Relaxed structures: Ti2CN

Biaxial strain was applied to Ti2CN in the (001) plane. Positive strain is tensile. The atoms and the rest of the lattice relaxed, so that the only stress is the imposed one.

Ti2CN (P4/mmm), +1% biaxial strain in the (001) plane, relaxed in PBEsol (VASP):
{"group": "P4/mmm", "cell": {"a": 3.033, "c": 4.234}, "sites": [["C", "1c", 0.5, 0.5, 0], ["N", "1b", 0, 0, 0.5], ["Ti", "1a", 0, 0, 0], ["Ti", "1d", 0.5, 0.5, 0.5]]}

Ti2CN (P4/mmm), +2% biaxial strain in the (001) plane, relaxed in PBEsol (VASP):
{"group": "P4/mmm", "cell": {"a": 3.063, "c": 4.218}, "sites": [["C", "1c", 0.5, 0.5, 0], ["N", "1b", 0, 0, 0.5], ["Ti", "1a", 0, 0, 0], ["Ti", "1d", 0.5, 0.5, 0.5]]}

Ti2CN (P4/mmm), +3% biaxial strain in the (001) plane, relaxed in PBEsol (VASP):
{"group": "P4/mmm", "cell": {"a": 3.093, "c": 4.201}, "sites": [["C", "1c", 0.5, 0.5, 0], ["N", "1b", 0, 0, 0.5], ["Ti", "1a", 0, 0, 0], ["Ti", "1d", 0.5, 0.5, 0.5]]}

Ti2CN (P4/mmm), +3% biaxial strain in the (001) plane, other dimensions held, relaxed in PBEsol (VASP):
{"group": "P4/mmm", "cell": {"a": 3.093, "c": 4.251}, "sites": [["C", "1c", 0.5, 0.5, 0], ["N", "1b", 0, 0, 0.5], ["Ti", "1a", 0, 0, 0], ["Ti", "1d", 0.5, 0.5, 0.5]]}
